Relaxed structures: Ba2AgCu

One point defect at a time was put into Ba2AgCu: Cu vacancy; Ag vacancy; Ba vacancy (site 1 of 2). The perfect cell has 28 atoms. Its lattice was held, and the atoms relaxed.

Ba2AgCu (R3m), relaxed in r2SCAN:
{"group": "R3m", "cell": {"a": 4.665, "c": 24.847}, "sites": [["Ag", "3a", 0, 0, 0.2482], ["Ba", "3a", 0, 0, 0.8313], ["Ba", "3a", 0, 0, 0.9982], ["Cu", "3a", 0, 0, 0.5813]]}

Ba2AgCu (R3m), relaxed in PBEsol:
{"group": "R3m", "cell": {"a": 4.58, "c": 24.099}, "sites": [["Ag", "3a", 0, 0, 0.2481], ["Ba", "3a", 0, 0, 0.8303], ["Ba", "3a", 0, 0, 0.9992], ["Cu", "3a", 0, 0, 0.5814]]}

A neutral Cu vacancy in Ba2AgCu (R3m), 28-atom cell, relaxed in r2SCAN:
{"group": "R3", "cell": {"a": 12.342, "c": 24.847}, "sites": [["Ag", "3a", 0, 0, 0.3238], ["Ag", "9b", 0.0493, 0.2461, 0.99], ["Ag", "9b", 0.1439, 0.7154, 0.3234], ["Ba", "3a", 0, 0, 0.5731], ["Ba", "3a", 0, 0, 0.7407], ["Ba", "9b", 0.0471, 0.2371, 0.2391], ["Ba", "9b", 0.0473, 0.2381, 0.4074], ["Ba", "9b", 0.1414, 0.7144, 0.5735], ["Ba", "9b", 0.1416, 0.7144, 0.74], ["Cu", "9b", 0.0499, 0.2378, 0.6566], ["Cu", "9b", 0.1412, 0.7123, 0.9899]]}

A neutral Cu vacancy in Ba2AgCu (R3m), 28-atom cell, relaxed in PBEsol:
{"group": "R3", "cell": {"a": 12.117, "c": 24.099}, "sites": [["Ag", "3a", 0, 0, 0.6761], ["Ag", "9b", 0.0493, 0.811, 0.3433], ["Ag", "9b", 0.1407, 0.4257, 0.6765], ["Ba", "3a", 0, 0, 0.2585], ["Ba", "3a", 0, 0, 0.428], ["Ba", "9b", 0.0475, 0.8077, 0.9253], ["Ba", "9b", 0.0478, 0.8078, 0.0946], ["Ba", "9b", 0.1414, 0.4286, 0.2586], ["Ba", "9b", 0.1421, 0.4295, 0.4281], ["Cu", "9b", 0.0465, 0.808, 0.6769], ["Cu", "9b", 0.145, 0.4277, 0.0101]]}

A neutral Ag vacancy in Ba2AgCu (R3m), 28-atom cell, relaxed in r2SCAN:
{"group": "R3", "cell": {"a": 12.342, "c": 24.847}, "sites": [["Ag", "9b", 0.0459, 0.2371, 0.4184], ["Ag", "9b", 0.1449, 0.7145, 0.7522], ["Ba", "3a", 0, 0, 0.0014], ["Ba", "3a", 0, 0, 0.1692], ["Ba", "9b", 0.046, 0.2334, 0.8336], ["Ba", "9b", 0.047, 0.234, 0.67], ["Ba", "9b", 0.1429, 0.7155, 0.0012], ["Ba", "9b", 0.1437, 0.7145, 0.1693], ["Cu", "3a", 0, 0, 0.4179], ["Cu", "9b", 0.0467, 0.2382, 0.0855], ["Cu", "9b", 0.1339, 0.7163, 0.4184]]}

A neutral Ag vacancy in Ba2AgCu (R3m), 28-atom cell, relaxed in PBEsol:
{"group": "R3", "cell": {"a": 12.117, "c": 24.099}, "sites": [["Ag", "9b", 0.0485, 0.8113, 0.9144], ["Ag", "9b", 0.1419, 0.429, 0.2482], ["Ba", "3a", 0, 0, 0.8297], ["Ba", "3a", 0, 0, 0.9994], ["Ba", "9b", 0.0472, 0.8097, 0.4966], ["Ba", "9b", 0.0481, 0.8089, 0.6663], ["Ba", "9b", 0.146, 0.4334, 0.8317], ["Ba", "9b", 0.1463, 0.4331, 0.9978], ["Cu", "3a", 0, 0, 0.5824], ["Cu", "9b", 0.0489, 0.804, 0.2483], ["Cu", "9b", 0.1424, 0.4285, 0.5812]]}

A neutral Ba vacancy (site 1 of 2) in Ba2AgCu (R3m), 28-atom cell, relaxed in r2SCAN:
{"group": "R3", "cell": {"a": 12.342, "c": 24.847}, "sites": [["Ag", "3a", 0, 0, 0.7516], ["Ag", "9b", 0.05, 0.2389, 0.4177], ["Ag", "9b", 0.1464, 0.7134, 0.7523], ["Ba", "3a", 0, 0, 0.1679], ["Ba", "9b", 0.0489, 0.2403, 0.6689], ["Ba", "9b", 0.0491, 0.2403, 0.8346], ["Ba", "9b", 0.142, 0.7168, 0.002], ["Ba", "9b", 0.145, 0.7186, 0.1682], ["Cu", "3a", 0, 0, 0.4167], ["Cu", "9b", 0.0476, 0.2404, 0.0882], ["Cu", "9b", 0.1407, 0.7118, 0.4182]]}

A neutral Ba vacancy (site 1 of 2) in Ba2AgCu (R3m), 28-atom cell, relaxed in PBEsol:
{"group": "R3", "cell": {"a": 12.117, "c": 24.099}, "sites": [["Ag", "3a", 0, 0, 0.2489], ["Ag", "9b", 0.0467, 0.8135, 0.9145], ["Ag", "9b", 0.1444, 0.4275, 0.2486], ["Ba", "3a", 0, 0, 0.8305], ["Ba", "9b", 0.0502, 0.8091, 0.6656], ["Ba", "9b", 0.0515, 0.811, 0.4974], ["Ba", "9b", 0.1419, 0.4265, 0.999], ["Ba", "9b", 0.1428, 0.4272, 0.8311], ["Cu", "3a", 0, 0, 0.5832], ["Cu", "9b", 0.0445, 0.8067, 0.2488], ["Cu", "9b", 0.1407, 0.4263, 0.5787]]}
